Relaxed structures: PtTeSe4

In PtTeSe4, a fraction x of the Se atoms was replaced by S. Every composition used one cell of 12 atoms with 8 of these sites, and the atoms and the lattice relaxed.

PtTeSe4 (P-1), relaxed in rVV10 (our DFT code) (doubtful):
{"group": "P-1", "cell": {"a": 3.905, "b": 6.536, "c": 6.868, "alpha": 63.76, "beta": 73.61, "gamma": 72.91}, "sites": [["Pt", "1a", 0, 0, 0], ["Se", "2i", 0.1433, 0.5447, 0.1641], ["Se", "2i", 0.3705, 0.0004, 0.2615], ["Te", "1h", 0.5, 0.5, 0.5]]}

Pt2Te2Se5S3 (P1), relaxed in r2SCAN+D3(BJ) (our DFT code):
12
Lattice="-3.8117 1.8773 -5.4909 -6.781 -1.8499 0.2493 -0.0142 7.4496 -0.0107" pbc="T T T"
Se -5.554 3.739 -5.396
S -5.349 7.463 -5.327
Se -3.324 1.874 -3.01
Se -3.299 5.603 -3.004
Te -5.322 3.754 -2.62
Te -5.336 7.455 -2.636
Se -7.34 1.891 -2.248
S -7.198 5.572 -2.152
S -5.259 0.022 0.032
Pt -0.014 3.727 -0.014
Se -5.054 3.735 0.121
Pt -6.795 5.598 0.221

Pt2Te2Se5S3 (P1), relaxed in HSE06+D3(BJ) (our DFT code):
12
Lattice="-3.6256 1.8708 -5.3323 -6.5274 -1.8248 0.3043 -0.0192 7.363 -0.0282" pbc="T T T"
Se -5.362 3.718 -5.246
S -5.163 7.4 -5.191
Se -3.124 1.84 -2.873
Se -3.106 5.535 -2.874
Te -5.095 0.035 -2.521
Te -5.109 3.742 -2.518
Se -7.096 1.858 -2.189
S -6.961 5.485 -2.098
Pt -0.017 3.688 -0.024
S -5.011 0.033 0.091
Se -4.815 3.707 0.178
Pt -6.548 5.54 0.26

PtTeSe2S2 (P1), relaxed in rVV10 (our DFT code) (doubtful):
12
Lattice="-3.3682 1.9032 -5.3992 -6.5008 -1.9039 0.6038 -0.0032 7.6136 -0.0024" pbc="T T T"
S -4.968 3.805 -5.231
S -4.97 7.612 -5.232
Se -2.976 1.904 -2.834
Se -2.978 5.711 -2.835
Te -5.017 3.806 -2.445
Te -5.019 7.613 -2.447
S -6.922 1.902 -1.828
S -6.923 5.709 -1.829
Pt -0.019 3.807 -0.02
Pt -0.021 7.614 -0.021
Se -4.777 0.001 0.364
Se -4.778 3.808 0.362

PtTeSe2S2 (P1), relaxed in r2SCAN+D3(BJ) (our DFT code):
12
Lattice="-3.6867 1.8574 -5.4658 -6.6431 -1.8573 0.3169 -0.0038 7.4285 -0.003" pbc="T T T"
S -5.267 3.714 -5.343
S -5.269 7.428 -5.345
Se -3.241 1.858 -2.964
Se -3.243 5.573 -2.966
Te -5.243 0.001 -2.613
Te -5.244 3.715 -2.614
S -7.102 1.855 -2.051
S -7.104 5.569 -2.053
Pt -0.022 3.714 -0.019
Pt -0.024 7.428 -0.02
Se -4.955 0.001 0.114
Se -4.957 3.715 0.112

PtTeSe2S2 (P1), relaxed in HSE06+D3(BJ) (our DFT code):
12
Lattice="-3.4982 1.8295 -5.3041 -6.401 -1.838 0.3717 -0.0005 7.3428 0.0043" pbc="T T T"
S -5.069 3.664 -5.186
S -5.069 7.335 -5.184
Se -3.051 1.833 -2.821
Se -3.051 5.504 -2.819
Te -5.023 3.664 -2.501
Te -5.024 7.335 -2.498
S -6.866 1.835 -1.976
S -6.866 5.507 -1.974
Pt -0.021 3.671 -0.015
Pt -0.022 7.343 -0.012
Se -4.719 -0.003 0.176
Se -4.719 3.669 0.178

PtTeSeS3 (P1), relaxed in rVV10 (our DFT code) (doubtful):
12
Lattice="-3.5067 1.8715 -5.3543 -6.6202 -1.8706 0.4921 -0.0005 7.4833 -0.0008" pbc="T T T"
S -5.101 3.742 -5.186
S -5.101 7.484 -5.186
Se -3.036 1.871 -2.803
Se -3.036 5.613 -2.804
Te -5.111 0.001 -2.433
Te -5.111 3.742 -2.433
S -7.048 1.871 -1.963
S -7.048 5.612 -1.963
S -5.018 0 0.256
S -5.018 3.742 0.256
Pt -6.625 1.871 0.464
Pt -6.625 5.613 0.464

PtTeSeS3 (P1), relaxed in r2SCAN+D3(BJ) (our DFT code):
12
Lattice="-3.7645 1.8319 -5.4037 -6.7256 -1.8309 0.247 -0.0008 7.3253 -0.0005" pbc="T T T"
S -5.34 3.663 -5.276
S -5.34 7.326 -5.277
Se -3.26 1.832 -2.916
Se -3.26 5.495 -2.916
Te -5.288 0.001 -2.579
Te -5.288 3.663 -2.579
S -7.179 1.832 -2.14
S -7.179 5.494 -2.14
S -5.152 0.001 0.043
S -5.152 3.663 0.043
Pt -6.734 1.832 0.222
Pt -6.735 5.494 0.222

PtTeSeS3 (P1), relaxed in HSE06+D3(BJ) (our DFT code):
12
Lattice="-3.5886 1.8108 -5.2539 -6.4881 -1.8097 0.2952 -0.0007 7.2404 -0.0007" pbc="T T T"
S -5.158 3.621 -5.132
S -5.158 7.241 -5.133
Se -3.075 1.811 -2.789
Se -3.076 5.431 -2.789
Te -5.079 0 -2.477
Te -5.079 3.621 -2.477
S -6.949 1.81 -2.076
S -6.95 5.431 -2.076
S -4.922 0.001 0.1
S -4.922 3.621 0.1
Pt -6.498 1.81 0.271
Pt -6.498 5.431 0.271

PtTeS4 (P-1), relaxed in rVV10 (our DFT code) (doubtful):
{"group": "P-1", "cell": {"a": 3.72, "b": 6.509, "c": 6.66, "alpha": 61.49, "beta": 73.79, "gamma": 90.0}, "sites": [["Pt", "1a", 0, 0, 0], ["S", "2i", 0.1332, 0.8285, 0.7334], ["S", "2i", 0.3781, 0.7434, 0.244], ["Te", "1e", 0.5, 0.5, 0]]}

PtTeS4 (started in P-1), relaxed in BEEF-vdW (VASP) (doubtful: it relaxed to a cell whose proportions differ from the given one's by over 8%):
{"group": "C2/m", "cell": {"a": 13.749, "b": 3.694, "c": 6.405, "beta": 115.7}, "sites": [["Pt", "2a", 0, 0, 0], ["S", "4i", 0.1089, 0.5, 0.9659], ["S", "4i", 0.1192, 0, 0.414], ["Te", "2d", 0, 0.5, 0.5]]}

PtTeS4 (started in P-1), relaxed in r2SCAN+D3(BJ) (our DFT code):
{"group": "C2/m", "cell": {"a": 13.056, "b": 3.641, "c": 6.3, "beta": 118.72}, "sites": [["Pt", "2a", 0, 0, 0], ["S", "4i", 0.1176, 0.5, 0.2527], ["S", "4i", 0.1286, 0, 0.8248], ["Te", "2d", 0, 0.5, 0.5]]}

PtTeS4 (started in P-1), relaxed in HSE06+D3(BJ) (our DFT code):
{"group": "C2/m", "cell": {"a": 12.646, "b": 3.602, "c": 6.183, "beta": 119.19}, "sites": [["Pt", "2a", 0, 0, 0], ["S", "4i", 0.1217, 0.5, 0.2574], ["S", "4i", 0.1329, 0, 0.8263], ["Te", "2d", 0, 0.5, 0.5]]}
